Crystal record: YInAlSb3 (I4mm)

This crystal was built from YScAlN3 (I4mm; itself made from ScN by substitution) by replacing Sc by In, then replacing N by Sb.

Method
We optimised the atoms and lattice with plane-wave PBEsol in VASP, keeping the symmetry. For comparison we relaxed it with the machine-learned potential PET-OMAD-S.

Computing times, on virtual CPUs of a shared server
Method | k-points | One run
PBEsol (VASP) | 11×11×11 | 4.8 min on 8 CPUs
PET-OMAD-S | n/a | under 1 s on 1 CPU
One run is the wall time to compute the 6-atom cell from scratch, at fixed geometry with those k-points, plus any analysis of its bands, orbitals and charges, which differs between methods.

The density of states is a broadened average over interpolated bands, and can be 20% or more from the value at the Fermi level itself.

Properties
Formation energy (eV/atom): PBEsol gives −0.289, PET-OMAD-S gives −0.278
Volume per atom (Å³): PBEsol gives 26.60, PET-OMAD-S gives 26.84
Density of states at E_F (states/eV per atom): PBEsol gives 0.46

It has no band gap in PBEsol.

Stability
At 0 K, PET-OMAD-S finds it unstable, with imaginary vibration at the zone centre (down to 46i cm⁻¹).

Structure
data_YInAlSb3
_symmetry_space_group_name_H-M 'I4mm'
_symmetry_Int_Tables_number 107
_cell_length_a 4.172
_cell_length_b 4.172
_cell_length_c 18.333
_cell_angle_alpha 90
_cell_angle_beta 90
_cell_angle_gamma 90
loop_
_atom_site_label
_atom_site_fract_x
_atom_site_fract_y
_atom_site_fract_z
Sb1 0 0 0.8468
Sb2 0 0 0.1506
Sb3 0 0 0.5036
Al1 0 0 0.9955
In1 0 0 0.3221
Y1 0 0 0.6813